Monoclinic La6P2SbAs3 from first principles

This crystal was built from Y3PSb2 (P-3m1) by replacing 75% of the Sb by As in an ordered pattern, then replacing Y by La.

Method
r2SCAN: meta-GGA DFT (our DFT code), gave the structure
PBEsol: plane-wave DFT (VASP), relaxed for itself
PET-OMat-S: machine-learned potential, relaxed for itself

Computing times, on virtual CPUs of a shared AMD EPYC server
Method | k-points | One run
r2SCAN (our DFT code) | 8×5×8 | 3.9 min on 2 CPUs
PBEsol (VASP) | 8×5×8 | not given
r2SCAN+D3(BJ)-ATM (our DFT code) | 8×5×8 | 2.7 min on 2 CPUs
HSE06 (our DFT code) | 8×5×8 | 2.4 min on 16 CPUs
PET-OMat-S | n/a | under 1 s on 1 CPU
One run is the wall time to compute the 12-atom cell from scratch, at fixed geometry with those k-points, plus any analysis of its bands, orbitals and charges, which differs between methods.

The formation energy's elemental references include orthorhombic P. The density of states is a broadened average over interpolated bands, and can be 20% or more from the value at the Fermi level itself.

Structure
The crystal is monoclinic (Cm). Its primitive cell in fractional coordinates:
a, b, c = 4.391, 7.616, 11.643 Å; α, β, γ = 109.11°, 100.87°, 90°
P 0.7476 0.7491 0.4952
P 0.2494 0.2478 0.4988
La 0.0018 0.0098 0.0035
La 0.5047 0.4968 0.0095
La 0.8293 0.1546 0.6586
La 0.3264 0.6678 0.6528
La 0.1678 0.8381 0.3356
La 0.67 0.333 0.34
As 0.5846 0.9193 0.1692
As 0.0871 0.419 0.1742
As 0.4157 0.0824 0.8313
Sb 0.9156 0.5822 0.8312

Properties
Property | Method and value
Formation energy (eV/atom) | r2SCAN gives −1.770, PBEsol gives −1.484, PET-OMat-S gives −1.506
Volume per atom (Å³) | r2SCAN gives 30.05, PBEsol gives 28.67, PET-OMat-S gives 29.86
Bulk modulus (GPa) | PET-OMat-S gives 63
Density of states within 0.4 eV of E_F (states/eV per atom) | r2SCAN gives 0.12, PBEsol gives 0.22

It has no band gap in r2SCAN. It has none in HSE06 either. r2SCAN in the program GPAW has no result, as it didn't converge within the allowed steps.

Stability
At 0 K, PET-OMat-S finds no imaginary vibration in a supercell of 24 atoms.